Relaxed structures: MgSiN2

In MgSiN2, one N atom in 16 (site 1 of 2) was replaced by As or Se. All runs used one cell of 32 atoms, in which the atoms and the lattice relaxed.

As substituting for N (site 1 of 2) in MgSiN2 (Pna21), 1 in 16, relaxed in PBEsol:
32
Lattice="-5.2571 0.034 -5.0963 5.3139 0.0518 -5.1561 -0.0393 -6.6545 5.1817" pbc="T T T"
Mg -0.375 -0.752 -7.842
N -0.202 -3.913 -5.921
N 2.128 -2.17 -5.719
N -0.617 -0.979 -5.748
Si 0.41 -2.373 -5.379
Si 3.032 -0.796 -5.072
Mg 0.485 -5.712 -4.966
Si -2.248 -0.777 -5.048
N 2.898 -0.62 -3.336
N -2.405 -0.503 -3.323
As 0.255 -2.438 -3.166
N 3.226 -4.314 -2.956
N -2.122 -4.446 -2.852
N 0.557 -5.6 -2.845
Mg -2.951 -2.46 -2.668
Si 2.259 -5.714 -2.459
Si -3.07 -5.854 -2.431
Si -0.476 -4.306 -2.29
Mg 2.537 -2.432 -2.32
Mg -0.633 -0.429 -2.26
N -2.974 -6.037 -0.677
N 2.457 -5.975 -0.709
N -0.307 -4.009 -0.57
N 2.112 -2.327 -0.243
N -0.545 -1.025 -0.235
Mg 0.439 -5.881 0.055
Mg 3.16 -4.155 0.111
Mg -2.298 -4.11 0.057
Si 0.372 -2.523 0.11
N 0.255 -2.727 1.859
N 0.533 -5.61 2.153
Si -0.367 -4.18 2.586

Se substituting for N (site 1 of 2) in MgSiN2 (Pna21), 1 in 16, spin-polarized, relaxed in HSE06:
32
Lattice="-5.2865 0.0183 -5.0813 5.3449 0.0502 -5.1422 -0.0491 -6.5948 5.1563" pbc="T T T"
Mg -0.4 -0.676 -7.738
N -0.226 -3.873 -5.899
N 2.114 -2.172 -5.66
N -0.617 -1.017 -5.642
Si 0.413 -2.372 -5.358
Si 3.039 -0.775 -5.077
Mg 0.472 -5.675 -5.027
Si -2.266 -0.777 -5.031
N 2.904 -0.606 -3.342
N -2.344 -0.537 -3.303
N -5.052 -2.629 -3.218
Se 0.27 -2.585 -3.131
N 0.654 -5.539 -2.982
N -2.161 -4.342 -2.911
N 3.275 -4.273 -2.944
Mg -3.023 -2.433 -2.638
Si 2.299 -5.681 -2.493
Si -3.052 -5.777 -2.433
Mg 2.565 -2.398 -2.338
Mg -0.561 -0.481 -2.322
Si -0.58 -4.581 -2.165
N -3.007 -5.988 -0.682
N 2.414 -5.923 -0.737
N -0.3 -3.925 -0.56
N 2.086 -2.266 -0.281
N -0.585 -1.001 -0.297
Mg 0.416 -5.812 0.064
Mg -2.287 -4.096 0.074
Mg 3.129 -4.108 0.067
Si 0.358 -2.454 0.114
N 0.554 -5.542 2.162
Si -0.363 -4.12 2.579

Se substituting for N (site 1 of 2) in MgSiN2 (Pna21), 1 in 16, spin-polarized, relaxed in PBEsol:
32
Lattice="-5.2954 0.0174 -5.0951 5.3515 0.0489 -5.1537 -0.0476 -6.6186 5.1674" pbc="T T T"
Mg -0.398 -0.687 -7.763
N -0.228 -3.892 -5.912
N 2.123 -2.184 -5.677
N -0.615 -1.014 -5.663
Si 0.414 -2.381 -5.373
Si 3.042 -0.779 -5.089
Mg 0.468 -5.696 -5.037
Si -2.269 -0.78 -5.045
N 2.907 -0.613 -3.348
N -2.35 -0.541 -3.31
N -5.058 -2.639 -3.228
Se 0.266 -2.597 -3.136
N 0.646 -5.564 -2.985
N 3.276 -4.288 -2.952
N -2.168 -4.357 -2.925
Mg -3.024 -2.442 -2.646
Si 2.301 -5.703 -2.498
Si -3.054 -5.801 -2.44
Mg 2.571 -2.409 -2.345
Mg -0.56 -0.483 -2.327
Si -0.586 -4.591 -2.174
N -3.01 -6.007 -0.683
N 2.418 -5.944 -0.737
N -0.304 -3.946 -0.559
N 2.094 -2.275 -0.286
N -0.581 -1.001 -0.297
Mg 0.418 -5.838 0.066
Mg -2.299 -4.111 0.078
Mg 3.132 -4.122 0.065
Si 0.36 -2.463 0.11
N 0.556 -5.565 2.164
Si -0.362 -4.136 2.584

Se substituting for N (site 1 of 2) in MgSiN2 (Pna21), 1 in 16, spin-polarized, relaxed in r2SCAN:
32
Lattice="-5.2925 0.0183 -5.0885 5.3512 0.0502 -5.1497 -0.0492 -6.6006 5.1636" pbc="T T T"
Mg -0.4 -0.677 -7.75
N -0.226 -3.877 -5.905
N 2.118 -2.174 -5.67
N -0.617 -1.017 -5.653
Si 0.414 -2.374 -5.364
Si 3.043 -0.775 -5.084
Mg 0.474 -5.681 -5.035
Si -2.268 -0.777 -5.038
N 2.909 -0.606 -3.347
N -2.345 -0.538 -3.308
N -5.057 -2.632 -3.222
Se 0.273 -2.584 -3.135
N 0.656 -5.546 -2.988
N -2.165 -4.345 -2.917
N 3.278 -4.275 -2.948
Mg -3.028 -2.435 -2.644
Si 2.302 -5.687 -2.497
Si -3.056 -5.782 -2.437
Mg 2.566 -2.4 -2.341
Mg -0.562 -0.483 -2.326
Si -0.582 -4.585 -2.169
N -3.01 -5.993 -0.683
N 2.416 -5.928 -0.738
N -0.303 -3.929 -0.559
N 2.089 -2.27 -0.28
N -0.584 -1.001 -0.297
Mg 0.417 -5.817 0.062
Mg -2.291 -4.099 0.074
Mg 3.132 -4.113 0.066
Si 0.358 -2.457 0.117
N 0.554 -5.548 2.165
Si -0.364 -4.124 2.585
